Orthorhombic TiSnS4 from first principles

This crystal was derived from SnS2 (I-42d) by making a 2 + 2 superlattice of Sn and Ti (001) planes.

Structure relaxed by r2SCAN in the program VASP. Also run on that structure: GLLB-SC (GPAW). Relaxed separately: PBEsol (VASP) and the machine-learned potential PET-OMat-S.

Computing times, on virtual CPUs of a shared Intel Xeon server
Method | k-points | One run
r2SCAN (VASP) | 4×4×3 | not given
r2SCAN (GPAW) | 4×4×3 | 7.4 min on 6 CPUs
PBEsol (VASP) | 4×4×3 | not given
GLLB-SC (GPAW) | 4×4×3 | 5.6 min on 2 CPUs
PET-OMat-S | n/a | under 1 s on 1 CPU
One run is the wall time to compute the 12-atom cell from scratch, at fixed geometry with those k-points, plus any analysis of its bands, orbitals and charges, which differs between methods.

The formation energy's elemental references include the S8 molecule.

{"space_group": "P2221 (No. 17)", "abc_angstrom": [5.667, 10.109, 5.645], "angles": [90, 90, 90], "sites": [["S", "4e", 0.7366, 0.2593, 0.0085], ["S", "2b", 0.2672, 0.5, 0], ["S", "2a", 0.2544, 0, 0], ["Ti", "2d", 0.5, 0.3814, 0.25], ["Sn", "2c", 0, 0.13, 0.25]]}

Ti has 4 S at 2.27 to 2.28 Å; Sn has 4 S at 2.41 Å.

Property | r2SCAN | GLLB-SC | PBEsol | PET-OMat-S
Band gap (eV) | 1.86 | 2.83 | 1.35 | n/a
Formation energy (eV/atom) | −0.837 | n/a | −0.672 | −0.692
Volume per atom (Å³) | 26.95 | n/a | 25.36 | 28.75
Bulk modulus (GPa) | n/a | n/a | n/a | 10
Harmonic-mean electron mass (m_e) | 0.899 | 0.928 | 0.660 | n/a
Harmonic-mean hole mass (m_e) | n/a | n/a | 1.53 | n/a

In r2SCAN the gap is indirect; the valence edge is mainly S p; the conduction edge is mainly Ti d.

At 0 K, PET-OMat-S finds no imaginary vibration in a supercell of 48 atoms.